Relaxed structures: MgPdSb

The amount of Sn in MgPdSb was varied, by putting it in place of one Sb atom in cells of 60, 39 and 24 atoms. In each cell the atoms and the lattice relaxed.

MgPdSb (F-43m), relaxed in r2SCAN+SOC:
{"group": "F-43m", "cell": {"a": 6.294}, "sites": [["Mg", "4a", 0, 0, 0], ["Pd", "4c", 0.25, 0.25, 0.25], ["Sb", "4b", 0, 0, 0.5]]}

MgPdSb (F-43m), relaxed in HSE06:
{"group": "F-43m", "cell": {"a": 6.287}, "sites": [["Mg", "4a", 0, 0, 0], ["Pd", "4c", 0.25, 0.25, 0.25], ["Sb", "4b", 0, 0, 0.5]]}

Sn substituting for Sb in MgPdSb (F-43m), 5% Sn, relaxed in r2SCAN:
{"group": "I-4", "cell": {"a": 14.083, "c": 12.571}, "sites": [["Mg", "4e", 0, 0, 0.2503], ["Mg", "4f", 0, 0.5, 0.5001], ["Mg", "8g", 0.0999, 0.6993, 0.7496], ["Mg", "8g", 0.1, 0.1999, 0.4999], ["Mg", "8g", 0.1001, 0.7, 0.2499], ["Mg", "8g", 0.1003, 0.2007, 0.9999], ["Pd", "8g", 0.0501, 0.8499, 0.3753], ["Pd", "8g", 0.0501, 0.8499, 0.8752], ["Pd", "8g", 0.0502, 0.3504, 0.1252], ["Pd", "8g", 0.0502, 0.3498, 0.6249], ["Pd", "8g", 0.2493, 0.7504, 0.6254], ["Sb", "2b", 0, 0, 0.5], ["Sb", "2c", 0, 0.5, 0.25], ["Sb", "2d", 0, 0.5, 0.75], ["Sb", "8g", 0.0996, 0.1997, 0.2494], ["Sb", "8g", 0.0999, 0.7, 0.5], ["Sb", "8g", 0.0999, 0.1995, 0.7504], ["Sb", "8g", 0.1001, 0.7002, 0.0003], ["Sn", "2a", 0, 0, 0]]}

Sn substituting for Sb in MgPdSb (F-43m), 5% Sn, relaxed in PBEsol:
{"group": "I-4", "cell": {"a": 14.02, "c": 12.515}, "sites": [["Mg", "4e", 0, 0, 0.25], ["Mg", "4f", 0, 0.5, 0.5], ["Mg", "8g", 0.0999, 0.1999, 0.4999], ["Mg", "8g", 0.1, 0.6993, 0.7496], ["Mg", "8g", 0.1001, 0.7, 0.25], ["Mg", "8g", 0.1001, 0.2004, 0.9999], ["Pd", "8g", 0.0501, 0.3503, 0.1252], ["Pd", "8g", 0.0501, 0.8499, 0.3752], ["Pd", "8g", 0.0501, 0.3499, 0.6249], ["Pd", "8g", 0.0502, 0.8495, 0.8749], ["Pd", "8g", 0.2495, 0.7504, 0.6253], ["Sb", "2b", 0, 0, 0.5], ["Sb", "2c", 0, 0.5, 0.25], ["Sb", "2d", 0, 0.5, 0.75], ["Sb", "8g", 0.0996, 0.1998, 0.2496], ["Sb", "8g", 0.1, 0.7, 0.5], ["Sb", "8g", 0.1, 0.1997, 0.7503], ["Sb", "8g", 0.1001, 0.7001, 0.0003], ["Sn", "2a", 0, 0, 0]]}

Sn substituting for Sb in MgPdSb (F-43m), 5% Sn, relaxed in HSE06:
{"group": "I-4", "cell": {"a": 14.069, "c": 12.548}, "sites": [["Mg", "4e", 0, 0, 0.251], ["Mg", "4f", 0, 0.5, 0.5002], ["Mg", "8g", 0.0997, 0.6991, 0.7496], ["Mg", "8g", 0.1, 0.1998, 0.4999], ["Mg", "8g", 0.1001, 0.7, 0.2499], ["Mg", "8g", 0.1006, 0.2014, 0.9998], ["Pd", "8g", 0.0501, 0.8498, 0.3754], ["Pd", "8g", 0.0502, 0.8497, 0.8753], ["Pd", "8g", 0.0502, 0.3506, 0.1252], ["Pd", "8g", 0.0503, 0.3498, 0.625], ["Pd", "8g", 0.249, 0.7505, 0.6256], ["Sb", "2b", 0, 0, 0.5], ["Sb", "2c", 0, 0.5, 0.25], ["Sb", "2d", 0, 0.5, 0.75], ["Sb", "8g", 0.0994, 0.1996, 0.2491], ["Sb", "8g", 0.0997, 0.7, 0.5001], ["Sb", "8g", 0.0999, 0.1993, 0.7506], ["Sb", "8g", 0.1002, 0.7003, 0.0004], ["Sn", "2a", 0, 0, 0]]}

Sn substituting for Sb in MgPdSb (F-43m), 7.69% Sn, relaxed in r2SCAN:
{"group": "R3", "cell": {"a": 16.066, "c": 10.881}, "sites": [["Mg", "3a", 0, 0, 0.694], ["Mg", "9b", 0.0262, 0.4362, 0.3591], ["Mg", "9b", 0.0514, 0.8713, 0.0254], ["Mg", "9b", 0.1027, 0.7437, 0.3593], ["Mg", "9b", 0.1801, 0.0514, 0.3601], ["Pd", "3a", 0, 0, 0.4428], ["Pd", "9b", 0.0249, 0.4351, 0.1094], ["Pd", "9b", 0.0512, 0.8714, 0.7748], ["Pd", "9b", 0.1023, 0.7433, 0.1091], ["Pd", "9b", 0.1792, 0.0511, 0.1094], ["Sb", "9b", 0.0261, 0.4365, 0.8588], ["Sb", "9b", 0.0515, 0.872, 0.524], ["Sb", "9b", 0.1029, 0.7437, 0.8585], ["Sb", "9b", 0.179, 0.0512, 0.8593], ["Sn", "3a", 0, 0, 0.1918]]}

Sn substituting for Sb in MgPdSb (F-43m), 7.69% Sn, relaxed in PBEsol:
{"group": "R3", "cell": {"a": 15.995, "c": 10.832}, "sites": [["Mg", "3a", 0, 0, 0.694], ["Mg", "9b", 0.0263, 0.4362, 0.3591], ["Mg", "9b", 0.0512, 0.8716, 0.0258], ["Mg", "9b", 0.1027, 0.7437, 0.3593], ["Mg", "9b", 0.1797, 0.0513, 0.3598], ["Pd", "3a", 0, 0, 0.4434], ["Pd", "9b", 0.025, 0.4353, 0.1093], ["Pd", "9b", 0.0512, 0.8715, 0.775], ["Pd", "9b", 0.1023, 0.7433, 0.1091], ["Pd", "9b", 0.1798, 0.0512, 0.1091], ["Sb", "9b", 0.0259, 0.4364, 0.8586], ["Sb", "9b", 0.0514, 0.8719, 0.5243], ["Sb", "9b", 0.1028, 0.7437, 0.8586], ["Sb", "9b", 0.1791, 0.0512, 0.8591], ["Sn", "3a", 0, 0, 0.1918]]}

Sn substituting for Sb in MgPdSb (F-43m), 7.69% Sn, relaxed in HSE06:
{"group": "R3", "cell": {"a": 16.053, "c": 10.86}, "sites": [["Mg", "3a", 0, 0, 0.6943], ["Mg", "9b", 0.0263, 0.4363, 0.3592], ["Mg", "9b", 0.0515, 0.8709, 0.0248], ["Mg", "9b", 0.1028, 0.7438, 0.3594], ["Mg", "9b", 0.1808, 0.0516, 0.3608], ["Pd", "3a", 0, 0, 0.443], ["Pd", "9b", 0.0245, 0.4347, 0.1097], ["Pd", "9b", 0.0512, 0.8713, 0.7744], ["Pd", "9b", 0.1022, 0.7431, 0.1092], ["Pd", "9b", 0.1792, 0.051, 0.1094], ["Sb", "9b", 0.0263, 0.4368, 0.8589], ["Sb", "9b", 0.0516, 0.8721, 0.5234], ["Sb", "9b", 0.1031, 0.7436, 0.8584], ["Sb", "9b", 0.1787, 0.0512, 0.8594], ["Sn", "3a", 0, 0, 0.1916]]}

Sn substituting for Sb in MgPdSb (F-43m), 12.5% Sn, relaxed in r2SCAN:
{"group": "F-43m", "cell": {"a": 12.59}, "sites": [["Mg", "4a", 0, 0, 0], ["Mg", "4b", 0, 0, 0.5], ["Mg", "24g", 0.0002, 0.25, 0.25], ["Pd", "16e", 0.1248, 0.1248, 0.6248], ["Pd", "16e", 0.1251, 0.1251, 0.1251], ["Sb", "4c", 0.25, 0.25, 0.25], ["Sb", "24f", 0, 0, 0.2496], ["Sn", "4d", 0.25, 0.25, 0.75]]}

Sn substituting for Sb in MgPdSb (F-43m), 12.5% Sn, relaxed in PBEsol:
{"group": "F-43m", "cell": {"a": 12.533}, "sites": [["Mg", "4a", 0, 0, 0], ["Mg", "4b", 0, 0, 0.5], ["Mg", "24g", 0, 0.25, 0.75], ["Pd", "16e", 0.1245, 0.1245, 0.6245], ["Pd", "16e", 0.1251, 0.1251, 0.1251], ["Sb", "4c", 0.25, 0.25, 0.25], ["Sb", "24f", 0, 0, 0.2496], ["Sn", "4d", 0.25, 0.25, 0.75]]}

Sn substituting for Sb in MgPdSb (F-43m), 12.5% Sn, relaxed in r2SCAN+SOC:
{"group": "F-43m", "cell": {"a": 12.588}, "sites": [["Mg", "4a", 0, 0, 0], ["Mg", "4b", 0, 0, 0.5], ["Mg", "24g", 0.0002, 0.25, 0.25], ["Pd", "16e", 0.1248, 0.1248, 0.6248], ["Pd", "16e", 0.1251, 0.1251, 0.1251], ["Sb", "4c", 0.25, 0.25, 0.25], ["Sb", "24f", 0, 0, 0.2496], ["Sn", "4d", 0.25, 0.25, 0.75]]}

Sn substituting for Sb in MgPdSb (F-43m), 12.5% Sn, relaxed in HSE06:
{"group": "F-43m", "cell": {"a": 12.577}, "sites": [["Mg", "4a", 0, 0, 0], ["Mg", "4b", 0, 0, 0.5], ["Mg", "24g", 0.0006, 0.25, 0.25], ["Pd", "16e", 0.1246, 0.1246, 0.6246], ["Pd", "16e", 0.1251, 0.1251, 0.1251], ["Sb", "4c", 0.25, 0.25, 0.25], ["Sb", "24f", 0, 0, 0.2495], ["Sn", "4d", 0.25, 0.25, 0.75]]}
